Crystal record: Hf3Mn2Cu9P7 (Amm2)

The starting structure is that of Hf5Pd9P7 (Amm2), with the Hf on one of its sites replaced by Mn, and Pd replaced by Cu.

Method
VASP relaxed the atoms and the lattice in PBE, with PBE PAW potentials (P, Mn_pv, Cu, Hf_pv), a 520 eV cutoff, Gaussian smearing of 0.1 eV and 7×4×4 k-points along the computed cell's own vectors. The spins are collinear and spin–orbit coupling is left out, so no moment has an orbital part. An atom's moment is the part within a sphere round it, so the atoms' moments needn't add up to the cell's. In a test, such moments on V to Ni lay typically 0.2 to 0.4 μB from measured ordered moments. In a test, a search of spin orders like the one below ended with antiparallel spins for three in four known antiferromagnets, and with parallel ones for seven in eight ferromagnets.

Computing times, on virtual CPUs of a shared Intel Xeon server
Method | k-points | Work | Runs | Total CPU time
PBE (VASP) | 7×4×4 | 1 cell of 21 atoms, relaxed | 9 | 11 h
A total includes any relaxation, mostly from another method's geometry, and further runs for band edges, spin states, other properties or references, whose cells and meshes can differ.

The PBE formation energy is against the pure elements, each relaxed by the same method, and has no fitted corrections. In a test on known compounds, such values lay typically 0.05 eV per atom from measured enthalpies, and over 0.18 in one case of ten. It doesn't show whether the crystal is stable against other compounds.

Structure
The crystal is orthorhombic (Amm2). Its 21-atom cell in fractional coordinates:
a, b, c = 3.672, 6.344, 12.941 Å; α, β, γ = 75.81°, 90°, 90°
P 0.5 0.0498 0.7223
P 0.5 0.7721 0.2777
P 0.5 0.4618 0.8574
P 0.5 0.3192 0.1426
P 0 0.6151 0.5639
P 0 0.179 0.4361
P 0 0.9034 0
Mn 0 0.1737 0.8372
Mn 0 0.0109 0.1628
Cu 0.5 0.8241 0.889
Cu 0.5 0.4441 0.6834
Cu 0 0.8417 0.383
Cu 0 0.2247 0.617
Cu 0.5 0.1446 0
Cu 0 0.4327 0.2485
Cu 0 0.6812 0.7515
Cu 0.5 0.1275 0.3166
Cu 0.5 0.713 0.111
Hf 0.5 0.4746 0.447
Hf 0.5 0.9216 0.553
Hf 0 0.4918 0

Spin moments in μB, in the same order of atoms:
PBE: 0.00 0.00 0.01 −0.01 0.00 0.00 0.00 3.15 −3.15 0.01 0.00 −0.01 0.00 0.00 −0.02 0.02 0.00 −0.01 −0.02 0.02 0.00

Results
Property | Method and value
Net spin moment of the 21-atom cell | PBE gives 0.00 μB
Formation energy | PBE gives −0.383 eV/atom
Volume | PBE gives 13.91 Å³ per atom

In PBE the state given has antiparallel spins that cancel, and no gap or one of under 0.1 eV. Its spins started with sizes of 4 μB on Mn. The crystal was first relaxed from a start with parallel spins, and one other pattern of signs was then tried at that geometry. That lay 8 meV per atom of Mn below the first state, so it was relaxed in its turn and is the one given. The first had parallel spins, with a net moment of 6.43 μB for this cell. So small a difference leaves the true order open. The relaxation kept the symmetry of the atoms and their starting spins. Any distortions of under 0.02 Å were then averaged out.